Relaxed structures: Li2GaAlO4

Biaxial strain was applied to Li2GaAlO4 in the (010) plane. Positive strain is tensile. Indices refer to the conventional cell of the ordered crystal (C2/m). On the hexagonal axes of the simpler crystal in which Al and Ga aren't told apart, (010) is of the type {11-20}. The atoms and the rest of the lattice relaxed, so that the only stress is the imposed one.

Li2GaAlO4 (C2/m), -3% biaxial strain in the (010) plane, relaxed in PBEsol (VASP):
{"group": "C2/m", "cell": {"a": 9.394, "b": 2.893, "c": 4.815, "beta": 99.75}, "sites": [["Al", "2b", 0, 0.5, 0], ["Ga", "2c", 0, 0, 0.5], ["Li", "4i", 0.2493, 0.5, 0.7517], ["O", "4i", 0.112, 0, 0.8797], ["O", "4i", 0.1146, 0.5, 0.3621]]}

Li2GaAlO4 (C2/m), -1.5% biaxial strain in the (010) plane, relaxed in PBEsol (VASP):
{"group": "C2/m", "cell": {"a": 9.539, "b": 2.874, "c": 4.889, "beta": 99.75}, "sites": [["Al", "2b", 0, 0.5, 0], ["Ga", "2c", 0, 0, 0.5], ["Li", "4i", 0.2495, 0.5, 0.7525], ["O", "4i", 0.1106, 0, 0.879], ["O", "4i", 0.1132, 0.5, 0.3611]]}

Li2GaAlO4 (C2/m), +1.5% biaxial strain in the (010) plane, relaxed in PBEsol (VASP):
{"group": "C2/m", "cell": {"a": 9.83, "b": 2.843, "c": 5.038, "beta": 99.75}, "sites": [["Al", "2b", 0, 0.5, 0], ["Ga", "2c", 0, 0, 0.5], ["Li", "4i", 0.2498, 0, 0.2452], ["O", "4i", 0.1081, 0, 0.8786], ["O", "4i", 0.1102, 0.5, 0.36]]}

Li2GaAlO4 (C2/m), +3% biaxial strain in the (010) plane, relaxed in PBEsol (VASP):
{"group": "C2/m", "cell": {"a": 9.975, "b": 2.831, "c": 5.113, "beta": 99.75}, "sites": [["Al", "2b", 0, 0.5, 0], ["Ga", "2c", 0, 0, 0.5], ["Li", "4i", 0.2493, 0, 0.2437], ["O", "4i", 0.1069, 0, 0.8791], ["O", "4i", 0.1086, 0.5, 0.3598]]}

Li2GaAlO4 (C2/m), +3% biaxial strain in the (010) plane, other dimensions held, relaxed in PBEsol (VASP):
{"group": "C2/m", "cell": {"a": 9.975, "b": 2.858, "c": 5.113, "beta": 99.75}, "sites": [["Al", "2b", 0, 0.5, 0], ["Ga", "2c", 0, 0, 0.5], ["Li", "4i", 0.2492, 0, 0.2437], ["O", "4i", 0.1067, 0, 0.879], ["O", "4i", 0.1082, 0.5, 0.3596]]}
